Relaxed structures: CdGa2O4

Biaxial strain was applied to CdGa2O4 in the (001) plane. Positive strain is tensile. Indices refer to the conventional cell of the ordered crystal (Fd-3m). The atoms and the rest of the lattice relaxed, so that the only stress is the imposed one.

CdGa2O4 (Fd-3m), relaxed in PBEsol (VASP):
{"group": "Fd-3m", "origin": 2, "cell": {"a": 8.637}, "sites": [["Cd", "8b", 0.125, 0.125, 0.625], ["Ga", "16c", 0, 0, 0], ["O", "32e", 0.018, 0.018, 0.232]]}

CdGa2O4 (Fd-3m), -1% biaxial strain in the (001) plane, relaxed in PBEsol (VASP):
{"group": "I4_1/amd", "origin": 2, "cell": {"a": 6.042, "c": 8.77}, "sites": [["Cd", "4a", 0, 0.25, 0.875], ["Ga", "8d", 0, 0, 0.5], ["O", "16h", 0, 0.0337, 0.2699]]}

CdGa2O4 (Fd-3m), -0.5% biaxial strain in the (001) plane, relaxed in PBEsol (VASP):
{"group": "I4_1/amd", "origin": 2, "cell": {"a": 6.072, "c": 8.708}, "sites": [["Cd", "4a", 0, 0.25, 0.875], ["Ga", "8d", 0, 0, 0.5], ["O", "16h", 0, 0.0348, 0.269]]}

CdGa2O4 (Fd-3m), +0.5% biaxial strain in the (001) plane, relaxed in PBEsol (VASP):
{"group": "I4_1/amd", "origin": 2, "cell": {"a": 6.133, "c": 8.584}, "sites": [["Cd", "4a", 0, 0.25, 0.875], ["Ga", "8d", 0, 0, 0.5], ["O", "16h", 0, 0.0367, 0.2672]]}

CdGa2O4 (Fd-3m), +1% biaxial strain in the (001) plane, relaxed in PBEsol (VASP):
{"group": "I4_1/amd", "origin": 2, "cell": {"a": 6.164, "c": 8.523}, "sites": [["Cd", "4a", 0, 0.25, 0.875], ["Ga", "8d", 0, 0, 0.5], ["O", "16h", 0, 0.0377, 0.2662]]}

CdGa2O4 (Fd-3m), +1% biaxial strain in the (001) plane, relaxed in r2SCAN (our DFT code):
{"group": "I4_1/amd", "origin": 2, "cell": {"a": 6.154, "c": 8.483}, "sites": [["Cd", "4a", 0, 0.25, 0.875], ["Ga", "8d", 0, 0, 0.5], ["O", "16h", 0, 0.0382, 0.2661]]}

CdGa2O4 (Fd-3m), +1% biaxial strain in the (001) plane, other dimensions held, relaxed in PBEsol (VASP):
{"group": "I4_1/amd", "origin": 2, "cell": {"a": 6.164, "c": 8.63}, "sites": [["Cd", "4a", 0, 0.25, 0.875], ["Ga", "8d", 0, 0, 0.5], ["O", "16h", 0, 0.0369, 0.2674]]}
